Relaxed structures: HfTe2

In HfTe2, one Hf atom in 9 was replaced by Ti, V or In. All runs used one cell of 27 atoms, in which the atoms and the lattice relaxed.

HfTe2 (P-3m1), relaxed in PBE+D3(BJ) (GPAW):
{"group": "P-3m1", "cell": {"a": 3.877, "c": 6.563}, "sites": [["Hf", "1a", 0, 0, 0], ["Te", "2d", "1/3", "2/3", 0.7263]]}

Ti substituting for Hf in HfTe2 (P-3m1), 1 in 9, relaxed in PBE+D3(BJ) (GPAW):
{"group": "R-3m", "cell": {"a": 11.573, "c": 19.619}, "sites": [["Hf", "6c", 0, 0, 0.3334], ["Hf", "18f", 0, 0.3321, 0], ["Te", "18h", 0.1082, 0.2164, 0.9099], ["Te", "18h", 0.1107, 0.5554, 0.2415], ["Te", "18h", 0.111, 0.5555, 0.9083], ["Ti", "3a", 0, 0, 0]]}

V substituting for Hf in HfTe2 (P-3m1), 1 in 9, spin-polarized, relaxed in PBE+D3(BJ) (GPAW):
{"group": "R-3m", "cell": {"a": 11.564, "c": 19.606}, "sites": [["Hf", "6c", 0, 0, 0.3332], ["Hf", "18f", 0, 0.3298, 0], ["Te", "18h", 0.1073, 0.2145, 0.91], ["Te", "18h", 0.1105, 0.5552, 0.9088], ["Te", "18h", 0.1107, 0.5553, 0.2413], ["V", "3a", 0, 0, 0]]}

In substituting for Hf in HfTe2 (P-3m1), 1 in 9, relaxed in PBE+D3(BJ) (GPAW):
{"group": "R-3m", "cell": {"a": 11.772, "c": 19.58}, "sites": [["Hf", "6c", 0, 0, 0.3334], ["Hf", "18f", 0, 0.3357, 0], ["In", "3a", 0, 0, 0], ["Te", "18h", 0.1014, 0.5507, 0.5759], ["Te", "18h", 0.1105, 0.2209, 0.2419], ["Te", "18h", 0.1109, 0.2218, 0.5758]]}
